Relaxed structures: BaAl4

In BaAl4, every Al atom was replaced by Mg, Si or In. Each began in the structure of BaAl4, and the atoms and the lattice relaxed within its symmetry.

BaAl4 (I4/mmm), relaxed in RPBE (VASP):
{"group": "I4/mmm", "cell": {"a": 4.614, "c": 11.397}, "sites": [["Al", "4d", 0, 0.5, 0.25], ["Al", "4e", 0, 0, 0.3808], ["Ba", "2a", 0, 0, 0]]}

BaMg4 (I4/mmm), relaxed in RPBE (VASP):
{"group": "I4/mmm", "cell": {"a": 4.918, "c": 13.747}, "sites": [["Ba", "2a", 0, 0, 0], ["Mg", "4d", 0, 0.5, 0.25], ["Mg", "4e", 0, 0, 0.3878]]}

BaMg4 (I4/mmm), relaxed in r2SCAN (our DFT code):
{"group": "I4/mmm", "cell": {"a": 4.859, "c": 13.627}, "sites": [["Ba", "2a", 0, 0, 0], ["Mg", "4d", 0, 0.5, 0.25], ["Mg", "4e", 0, 0, 0.3874]]}

BaSi4 (I4/mmm), relaxed in PBEsol (our DFT code):
{"group": "I4/mmm", "cell": {"a": 4.462, "c": 10.478}, "sites": [["Ba", "2a", 0, 0, 0], ["Si", "4d", 0, 0.5, 0.25], ["Si", "4e", 0, 0, 0.3484]]}

BaSi4 (I4/mmm), relaxed in RPBE (VASP):
{"group": "I4/mmm", "cell": {"a": 4.531, "c": 11.039}, "sites": [["Ba", "2a", 0, 0, 0], ["Si", "4d", 0, 0.5, 0.25], ["Si", "4e", 0, 0, 0.3412]]}

BaIn4 (I4/mmm), relaxed in RPBE (VASP):
{"group": "I4/mmm", "cell": {"a": 5.165, "c": 12.329}, "sites": [["Ba", "2a", 0, 0, 0], ["In", "4d", 0, 0.5, 0.25], ["In", "4e", 0, 0, 0.3822]]}

BaSi4 (I4/mmm), held on the lattice of BaAl4, relaxed in PBEsol (our DFT code):
{"group": "I4/mmm", "cell": {"a": 4.519, "c": 11.222}, "sites": [["Ba", "2a", 0, 0, 0], ["Si", "4d", 0, 0.5, 0.25], ["Si", "4e", 0, 0, 0.3402]]}

BaSi4 (I4/mmm), held on the lattice of BaAl4, relaxed in RPBE (VASP):
{"group": "I4/mmm", "cell": {"a": 4.614, "c": 11.397}, "sites": [["Ba", "2a", 0, 0, 0], ["Si", "4d", 0, 0.5, 0.25], ["Si", "4e", 0, 0, 0.3358]]}
